Relaxed structures: SnSi4C5

A uniaxial stress strained SnSi4C5 along [1-100]. Positive strain is tensile. Indices refer to the conventional cell of the ordered crystal (R3m). The atoms and the rest of the lattice relaxed, so that the only stress is the imposed one.

SnSi4C5 (R3m), -0.8% uniaxial strain along [1-100], relaxed in PBEsol (VASP):
{"group": "Cm", "cell": {"a": 5.456, "b": 3.182, "c": 13.193, "beta": 97.95}, "sites": [["C", "2a", 0.007, 0, 0.0206], ["C", "2a", 0.0921, 0.5, 0.782], ["C", "2a", 0.1343, 0, 0.4007], ["C", "2a", 0.3635, 0.5, 0.5922], ["C", "2a", 0.4047, 0, 0.2082], ["Si", "2a", 0.0549, 0, 0.1615], ["Si", "2a", 0.1818, 0, 0.5451], ["Si", "2a", 0.4111, 0.5, 0.7368], ["Si", "2a", 0.4524, 0, 0.3531], ["Sn", "2a", 0.1482, 0.5, 0.9497]]}

SnSi4C5 (R3m), -1.6% uniaxial strain along [1-100], relaxed in PBEsol (VASP):
{"group": "Cm", "cell": {"a": 5.412, "b": 3.188, "c": 13.202, "beta": 97.92}, "sites": [["C", "2a", 0.0071, 0, 0.0208], ["C", "2a", 0.0901, 0.5, 0.782], ["C", "2a", 0.1351, 0, 0.4008], ["C", "2a", 0.3629, 0.5, 0.5922], ["C", "2a", 0.4068, 0, 0.2083], ["Si", "2a", 0.056, 0, 0.1615], ["Si", "2a", 0.182, 0, 0.545], ["Si", "2a", 0.4098, 0.5, 0.7367], ["Si", "2a", 0.4539, 0, 0.3531], ["Sn", "2a", 0.1463, 0.5, 0.9495]]}

SnSi4C5 (R3m), -2.4% uniaxial strain along [1-100], relaxed in PBEsol (VASP):
{"group": "Cm", "cell": {"a": 5.368, "b": 3.195, "c": 13.21, "beta": 97.89}, "sites": [["C", "2a", 0.0071, 0, 0.021], ["C", "2a", 0.0879, 0.5, 0.7821], ["C", "2a", 0.1359, 0, 0.4008], ["C", "2a", 0.3623, 0.5, 0.5923], ["C", "2a", 0.409, 0, 0.2085], ["Si", "2a", 0.0572, 0, 0.1615], ["Si", "2a", 0.1822, 0, 0.5449], ["Si", "2a", 0.4085, 0.5, 0.7366], ["Si", "2a", 0.4555, 0, 0.3531], ["Sn", "2a", 0.1443, 0.5, 0.9493]]}

SnSi4C5 (R3m), -2.4% uniaxial strain along [1-100], other dimensions held, relaxed in PBEsol (VASP):
{"group": "Cm", "cell": {"a": 5.368, "b": 3.175, "c": 13.179, "beta": 97.8}, "sites": [["C", "2a", 0.0072, 0, 0.021], ["C", "2a", 0.0889, 0.5, 0.7821], ["C", "2a", 0.1354, 0, 0.4009], ["C", "2a", 0.3625, 0.5, 0.5923], ["C", "2a", 0.4079, 0, 0.2085], ["Si", "2a", 0.0566, 0, 0.1616], ["Si", "2a", 0.182, 0, 0.5449], ["Si", "2a", 0.4091, 0.5, 0.7365], ["Si", "2a", 0.4547, 0, 0.3531], ["Sn", "2a", 0.1457, 0.5, 0.9491]]}
